Relaxed structures: Nb2PtSi2

One point defect at a time was put into Nb2PtSi2: Si vacancy (next to 7 Nb, 1 Pt and 1 Si); Pt vacancy; O interstitial. The perfect cell has 30 atoms. Its lattice was held, and the atoms relaxed.

Nb2PtSi2 (C2/m), relaxed in r2SCAN:
{"group": "C2/m", "cell": {"a": 10.163, "b": 3.748, "c": 9.325, "beta": 119.19}, "sites": [["Nb", "4i", 0.0287, 0, 0.185], ["Nb", "4i", 0.1966, 0, 0.599], ["Pt", "4i", 0.2044, 0.5, 0.8463], ["Si", "4i", 0.0337, 0.5, 0.393], ["Si", "4i", 0.1323, 0.5, 0.0609]]}

Nb2PtSi2 (C2/m), relaxed in PBEsol:
{"group": "C2/m", "cell": {"a": 10.044, "b": 3.76, "c": 9.232, "beta": 118.69}, "sites": [["Nb", "4i", 0.0256, 0, 0.1839], ["Nb", "4i", 0.1944, 0, 0.5984], ["Pt", "4i", 0.2053, 0.5, 0.8455], ["Si", "4i", 0.0354, 0.5, 0.3929], ["Si", "4i", 0.1332, 0.5, 0.0626]]}

Nb2PtSi2 (C2/m), relaxed in r2SCAN+rVV10:
{"group": "C2/m", "cell": {"a": 10.135, "b": 3.742, "c": 9.3, "beta": 119.13}, "sites": [["Nb", "4i", 0.0283, 0, 0.185], ["Nb", "4i", 0.1963, 0, 0.5991], ["Pt", "4i", 0.2047, 0.5, 0.8466], ["Si", "4i", 0.0338, 0.5, 0.393], ["Si", "4i", 0.1322, 0.5, 0.0611]]}

A neutral Si vacancy (next to 7 Nb, 1 Pt and 1 Si) in Nb2PtSi2 (C2/m), 30-atom cell, relaxed in r2SCAN:
29
Lattice="5.0817 -5.6226 -0.0065 -5.0817 -5.6226 0.0065 4.538 0 -8.1465" pbc="T T T"
Si 5.694 -5.623 -7.711
Si 5.584 -9.375 -7.577
Si 5.584 -1.87 -7.577
Pt 6.876 -7.479 -6.91
Pt 6.876 -3.767 -6.91
Pt 1.771 -5.623 -6.772
Nb 4.012 -7.458 -6.562
Nb 4.012 -3.787 -6.562
Nb -1.059 -5.623 -6.518
Si 3.128 -9.364 -4.914
Nb 5.86 -5.623 -4.859
Si 3.128 -1.881 -4.914
Nb 0.75 -7.555 -4.805
Si 3.152 -5.623 -4.81
Nb 0.75 -3.69 -4.805
Nb 3.955 -7.562 -3.207
Nb -1.329 -5.623 -3.184
Nb 3.955 -3.683 -3.207
Si 1.556 -9.386 -3.121
Si 1.556 -1.86 -3.121
Pt 1.635 -5.623 -2.988
Nb 0.631 -7.509 -1.415
Nb 5.7 -5.623 -1.444
Nb 0.631 -3.736 -1.415
Pt -2.234 -7.576 -1.119
Pt -2.234 -3.669 -1.119
Si -1.12 -9.596 -0.515
Si -1.12 -1.649 -0.515
Si -1.049 -5.623 -0.424

A neutral Si vacancy (next to 7 Nb, 1 Pt and 1 Si) in Nb2PtSi2 (C2/m), 30-atom cell, relaxed in PBEsol:
29
Lattice="5.022 -5.6406 0.0134 -5.022 -5.6406 -0.0134 4.4531 0 -8.0868" pbc="T T T"
Si 5.625 -5.641 -7.646
Si 5.457 -9.407 -7.513
Si 5.457 -1.874 -7.513
Pt 6.756 -7.517 -6.834
Pt 6.756 -3.764 -6.834
Pt 1.706 -5.641 -6.735
Nb 3.918 -7.474 -6.517
Nb -1.101 -5.641 -6.495
Nb 3.918 -3.807 -6.517
Si 3.099 -9.398 -4.879
Si 3.099 -1.883 -4.879
Nb 0.764 -7.567 -4.77
Si 3.101 -5.641 -4.769
Nb 5.795 -5.641 -4.805
Nb 0.764 -3.714 -4.77
Nb 3.88 -7.6 -3.183
Nb -1.305 -5.641 -3.174
Nb 3.88 -3.681 -3.183
Si 1.521 -9.421 -3.095
Si 1.521 -1.861 -3.095
Pt 1.624 -5.641 -2.918
Nb 0.637 -7.553 -1.402
Nb 5.653 -5.641 -1.408
Nb 0.637 -3.728 -1.402
Pt -2.195 -7.593 -1.112
Pt -2.195 -3.688 -1.112
Si 3.849 -7.237 -0.552
Si 3.849 -4.044 -0.552
Si -1.023 -5.641 -0.434

A neutral Si vacancy (next to 7 Nb, 1 Pt and 1 Si) in Nb2PtSi2 (C2/m), 30-atom cell, relaxed in r2SCAN+rVV10:
29
Lattice="5.0674 -5.6137 -0.004 -5.0674 -5.6137 0.004 4.5213 0 -8.1275" pbc="T T T"
Si 5.68 -5.614 -7.694
Si 5.557 -9.362 -7.559
Si 5.557 -1.866 -7.559
Pt 6.851 -7.471 -6.891
Pt 6.851 -3.757 -6.891
Pt 1.76 -5.614 -6.761
Nb 3.993 -7.446 -6.547
Nb -1.064 -5.614 -6.504
Nb 3.993 -3.782 -6.547
Si 3.119 -9.35 -4.902
Si 3.119 -1.878 -4.902
Nb 0.754 -7.539 -4.794
Si 3.14 -5.614 -4.799
Nb 5.846 -5.614 -4.847
Nb 0.754 -3.688 -4.794
Nb 3.939 -7.552 -3.199
Nb -1.322 -5.614 -3.176
Nb 3.939 -3.676 -3.199
Si 1.551 -9.371 -3.113
Si 1.551 -1.856 -3.113
Pt 1.637 -5.614 -2.97
Nb 0.631 -7.501 -1.412
Nb 5.688 -5.614 -1.438
Nb 0.631 -3.726 -1.412
Pt -2.226 -7.562 -1.113
Pt -2.226 -3.665 -1.113
Si -1.13 -9.593 -0.523
Si -1.13 -1.634 -0.523
Si -1.041 -5.614 -0.424

A neutral Pt vacancy in Nb2PtSi2 (C2/m), 30-atom cell, relaxed in r2SCAN:
29
Lattice="5.0817 -5.6226 -0.0065 -5.0817 -5.6226 0.0065 4.538 0 -8.1465" pbc="T T T"
Si 5.635 -5.623 -7.669
Si 5.713 -9.561 -7.58
Si 5.713 -1.685 -7.58
Pt 6.818 -7.553 -6.919
Pt 6.818 -3.692 -6.919
Nb 3.934 -7.433 -6.659
Nb 3.934 -3.812 -6.659
Nb -1.063 -5.623 -6.633
Si 2.934 -5.623 -5.069
Si 3.089 -9.37 -4.961
Si 3.089 -1.875 -4.961
Nb 0.728 -7.448 -4.898
Nb 5.769 -5.623 -4.917
Nb 0.728 -3.797 -4.898
Nb 3.82 -7.489 -3.292
Nb 3.82 -3.756 -3.292
Si 1.448 -9.356 -3.201
Nb -1.295 -5.623 -3.234
Si 1.433 -5.623 -3.189
Si 1.448 -1.889 -3.201
Nb 5.636 -5.623 -1.558
Nb 0.561 -7.493 -1.493
Nb 0.561 -3.752 -1.493
Pt 2.809 -5.623 -1.263
Pt -2.303 -7.483 -1.197
Pt -2.303 -3.762 -1.197
Si -1.019 -9.364 -0.479
Si -1.019 -1.881 -0.479
Si -1.116 -5.623 -0.423

A neutral Pt vacancy in Nb2PtSi2 (C2/m), 30-atom cell, relaxed in PBEsol:
29
Lattice="5.022 -5.6406 0.0134 -5.022 -5.6406 -0.0134 4.4531 0 -8.0868" pbc="T T T"
Si 5.538 -5.641 -7.602
Si 0.641 -7.275 -7.493
Si 0.641 -4.006 -7.493
Pt 6.691 -7.583 -6.862
Pt 6.691 -3.698 -6.862
Nb 3.834 -7.454 -6.62
Nb -1.119 -5.641 -6.606
Nb 3.834 -3.827 -6.62
Si 2.875 -5.641 -5.038
Si 3.042 -9.396 -4.931
Nb 0.709 -7.469 -4.858
Nb 5.691 -5.641 -4.873
Nb 0.709 -3.812 -4.858
Si 3.042 -1.885 -4.931
Nb 3.737 -7.51 -3.268
Nb 3.737 -3.771 -3.268
Si 1.4 -9.387 -3.182
Nb -1.325 -5.641 -3.232
Si 1.383 -5.641 -3.156
Si 1.4 -1.894 -3.182
Nb 0.573 -7.52 -1.475
Nb 5.593 -5.641 -1.525
Nb 0.573 -3.761 -1.475
Pt -2.268 -7.519 -1.211
Pt 2.789 -5.641 -1.248
Pt -2.268 -3.762 -1.211
Si -0.988 -9.397 -0.483
Si -0.988 -1.885 -0.483
Si -1.118 -5.641 -0.44

A neutral Pt vacancy in Nb2PtSi2 (C2/m), 30-atom cell, relaxed in r2SCAN+rVV10:
29
Lattice="5.0674 -5.6137 -0.004 -5.0674 -5.6137 0.004 4.5213 0 -8.1275" pbc="T T T"
Si 5.611 -5.614 -7.651
Si 5.701 -9.555 -7.555
Si 5.701 -1.673 -7.555
Pt 6.793 -7.54 -6.906
Pt 6.793 -3.688 -6.906
Nb 3.916 -7.424 -6.644
Nb -1.069 -5.614 -6.621
Nb 3.916 -3.803 -6.644
Si 2.918 -5.614 -5.062
Si 3.076 -9.356 -4.95
Nb 0.724 -7.441 -4.886
Nb 5.751 -5.614 -4.906
Nb 0.724 -3.787 -4.886
Si 3.076 -1.872 -4.95
Nb 3.803 -7.475 -3.283
Nb 3.803 -3.752 -3.283
Si 1.441 -9.342 -3.193
Nb -1.297 -5.614 -3.228
Si 1.427 -5.614 -3.181
Si 1.441 -1.885 -3.193
Nb 5.625 -5.614 -1.552
Nb 0.562 -7.481 -1.489
Nb 0.562 -3.746 -1.489
Pt 2.802 -5.614 -1.256
Pt -2.295 -7.475 -1.196
Pt -2.295 -3.752 -1.196
Si -1.01 -9.35 -0.479
Si -1.01 -1.877 -0.479
Si -1.117 -5.614 -0.423

A neutral O interstitial in Nb2PtSi2 (C2/m), 30-atom cell, relaxed in r2SCAN:
31
Lattice="5.0817 -5.6226 -0.0065 -5.0817 -5.6226 0.0065 4.538 0 -8.1465" pbc="T T T"
Si 5.564 -9.362 -7.656
Si 5.564 -1.883 -7.656
Si 5.591 -5.623 -7.602
Pt 1.735 -5.623 -6.953
Pt 6.84 -7.502 -6.884
Pt 6.84 -3.744 -6.884
Nb -1.09 -5.623 -6.659
Nb 3.982 -7.47 -6.604
Nb 3.982 -3.775 -6.604
Si 3.139 -9.42 -4.976
Si 2.95 -5.623 -4.979
Si 3.139 -1.825 -4.976
Nb 0.734 -7.487 -4.881
Nb 5.928 -5.623 -4.859
Nb 0.734 -3.759 -4.881
O 4.477 -5.623 -3.396
Nb 3.846 -7.614 -3.256
Nb -1.227 -5.623 -3.261
Nb 3.846 -3.631 -3.256
Si 1.571 -9.298 -3.192
Si 1.4 -5.623 -3.161
Si 1.571 -1.947 -3.192
Nb 5.577 -5.623 -1.633
Nb 0.532 -7.51 -1.505
Nb 0.532 -3.735 -1.505
Pt -2.314 -7.473 -1.182
Pt 2.721 -5.623 -1.178
Pt -2.314 -3.772 -1.182
Si -1.084 -9.373 -0.498
Si -1.034 -5.623 -0.485
Si -1.084 -1.872 -0.498

A neutral O interstitial in Nb2PtSi2 (C2/m), 30-atom cell, relaxed in PBEsol:
31
Lattice="5.022 -5.6406 0.0134 -5.022 -5.6406 -0.0134 4.4531 0 -8.0868" pbc="T T T"
Si 5.469 -9.389 -7.58
Si 5.469 -1.892 -7.58
Si 5.498 -5.641 -7.52
Pt 1.68 -5.641 -6.919
Pt 6.72 -7.527 -6.807
Pt 6.72 -3.754 -6.807
Nb 3.885 -7.488 -6.561
Nb -1.124 -5.641 -6.642
Nb 3.885 -3.793 -6.561
Si 3.108 -9.446 -4.939
Si 2.904 -5.641 -4.943
Si 3.108 -1.836 -4.939
Nb 0.734 -7.487 -4.849
Nb 5.845 -5.641 -4.803
Nb 0.734 -3.794 -4.849
O 4.392 -5.641 -3.356
Nb -1.254 -5.641 -3.258
Si 1.518 -9.321 -3.176
Nb 3.789 -7.631 -3.227
Nb 3.789 -3.65 -3.227
Si 1.518 -1.96 -3.176
Si 1.351 -5.641 -3.128
Nb 5.514 -5.641 -1.617
Nb 0.549 -7.53 -1.478
Nb 0.549 -3.751 -1.478
Pt -2.282 -7.492 -1.2
Pt 2.695 -5.641 -1.16
Pt -2.282 -3.789 -1.2
Si -1.077 -9.396 -0.509
Si -1.019 -5.641 -0.506
Si -1.077 -1.886 -0.509

A neutral O interstitial in Nb2PtSi2 (C2/m), 30-atom cell, relaxed in r2SCAN+rVV10:
31
Lattice="5.0674 -5.6137 -0.004 -5.0674 -5.6137 0.004 4.5213 0 -8.1275" pbc="T T T"
Si 5.544 -9.348 -7.635
Si 5.569 -5.614 -7.582
Si 5.544 -1.88 -7.635
Pt 6.817 -7.49 -6.87
Pt 1.727 -5.614 -6.937
Pt 6.817 -3.738 -6.87
Nb 3.964 -7.459 -6.588
Nb -1.093 -5.614 -6.645
Nb 3.964 -3.769 -6.588
Si 3.128 -9.405 -4.964
Si 2.943 -5.614 -4.965
Si 3.128 -1.823 -4.964
Nb 0.734 -7.476 -4.871
Nb 0.734 -3.752 -4.871
Nb 5.911 -5.614 -4.848
O 4.461 -5.614 -3.385
Nb -1.227 -5.614 -3.255
Si 1.562 -9.285 -3.185
Nb 3.829 -7.602 -3.246
Si 1.395 -5.614 -3.155
Nb 3.829 -3.625 -3.246
Si 1.562 -1.943 -3.185
Nb 5.564 -5.614 -1.627
Nb 0.534 -7.499 -1.502
Nb 0.534 -3.729 -1.502
Pt -2.307 -7.46 -1.18
Pt 2.715 -5.614 -1.173
Pt -2.307 -3.767 -1.18
Si -1.079 -9.357 -0.499
Si -1.03 -5.614 -0.487
Si -1.079 -1.87 -0.499
